Crystal record: Au2Ga2C3 (R3m)

This crystal was modelled from Au2Al2C3 (R3m; itself made from Al4C3 by substitution) by replacing Al by Ga.

Structure relaxed by r2SCAN in the program VASP. Relaxed separately: PBEsol (VASP) and the machine-learned potential PET-MAD-S 1.6.

Computing times, on virtual CPUs of a shared Intel Xeon server
Method | k-points | One run
r2SCAN (VASP) | 11×11×11 | 4.4 min on 2 CPUs
PBEsol (VASP) | 11×11×11 | 3.3 min on 1 CPU
revTPSS (VASP) | 11×11×11 | 4.7 min on 2 CPUs
PET-MAD-S 1.6 | n/a | under 1 s on 1 CPU
One run is the wall time to compute the 7-atom cell from scratch, at fixed geometry with those k-points, plus any analysis of its bands, orbitals and charges, which differs between methods.

A machine-learned potential finds that this structure, once disturbed, distorts and gains at least 122 meV per atom. The formation energy's elemental references include diamond-cubic C. The density of states is a broadened average over interpolated bands, and can be 20% or more from the value at the Fermi level itself.

data_Au2Ga2C3
_symmetry_space_group_name_H-M 'R3m'
_symmetry_Int_Tables_number 160
_cell_length_a 3.438
_cell_length_b 3.438
_cell_length_c 29.211
_cell_angle_alpha 90
_cell_angle_beta 90
_cell_angle_gamma 120
loop_
_atom_site_label
_atom_site_fract_x
_atom_site_fract_y
_atom_site_fract_z
C1 0 0 0.7809
C2 0 0 0.2091
C3 0 0 0.9659
Ga1 0 0 0.8914
Ga2 0 0 0.3055
Au1 0 0 0.1354
Au2 0 0 0.7119

Method | Formation energy (eV/atom) | Volume per atom (Å³) | Density of states at E_F (states/eV per atom)
r2SCAN | 1.055 | 14.24 | 0.38
PBEsol | 1.098 | 13.90 | 0.41
PET-MAD-S 1.6 | 1.069 | 14.25 | n/a

It has no band gap in r2SCAN, and the states at the Fermi level are mainly C p and Au d.

At 0 K, PET-MAD-S 1.6 finds it unstable, with imaginary vibration at the zone centre (down to 54i cm⁻¹). In r2SCAN it is unstable against its elements.